Relaxed structures: Sc4Rh8Zn2CdGa

In Sc4Rh8Zn2CdGa, every Cd atom was replaced by Al or In. Each began in the structure of Sc4Rh8Zn2CdGa, and the atoms and the lattice relaxed within its symmetry.

Sc4Rh8Zn2AlGa (I4/mmm), relaxed in PBEsol (GPAW):
{"group": "I4/mmm", "cell": {"a": 6.152, "c": 12.377}, "sites": [["Al", "2a", 0, 0, 0], ["Ga", "2b", 0, 0, 0.5], ["Rh", "16m", 0.2484, 0.2484, 0.1236], ["Sc", "4c", 0, 0.5, 0], ["Sc", "4e", 0, 0, 0.2515], ["Zn", "4d", 0, 0.5, 0.25]]}

Sc4Rh8Zn2InGa (I4/mmm), relaxed in PBEsol (GPAW):
{"group": "I4/mmm", "cell": {"a": 6.211, "c": 12.449}, "sites": [["Ga", "2b", 0, 0, 0.5], ["In", "2a", 0, 0, 0], ["Rh", "16m", 0.2436, 0.2436, 0.3737], ["Sc", "4c", 0, 0.5, 0], ["Sc", "4e", 0, 0, 0.2469], ["Zn", "4d", 0, 0.5, 0.25]]}
